Relaxed structures: YSi2

In YSi2, one Y atom in 12 was replaced by Er, Hf or Ta. All runs used one cell of 36 atoms, in which the atoms and the lattice relaxed.

Hf substituting for Y in YSi2 (P6/mmm), 1 in 12, relaxed in r2SCAN (VASP):
{"group": "R-3m", "cell": {"a": 14.066, "c": 11.838}, "sites": [["Hf", "3a", 0, 0, 0], ["Si", "18g", 0, 0.1666, 0.5], ["Si", "18g", 0, 0.3342, 0.5], ["Si", "36i", 0.0002, 0.1652, 0.1609], ["Y", "6c", 0, 0, 0.3306], ["Y", "9e", 0, 0.5, 0], ["Y", "18h", 0.0029, 0.5014, 0.3349]]}

Hf substituting for Y in YSi2 (P6/mmm), 1 in 12, relaxed in PBEsol (VASP):
{"group": "R-3m", "cell": {"a": 14.065, "c": 11.553}, "sites": [["Hf", "3a", 0, 0, 0], ["Si", "18g", 0, 0.1665, 0.5], ["Si", "18g", 0, 0.334, 0.5], ["Si", "36i", 0.0003, 0.1655, 0.1609], ["Y", "6c", 0, 0, 0.3307], ["Y", "9e", 0, 0.5, 0], ["Y", "18h", 0.0032, 0.5016, 0.3349]]}
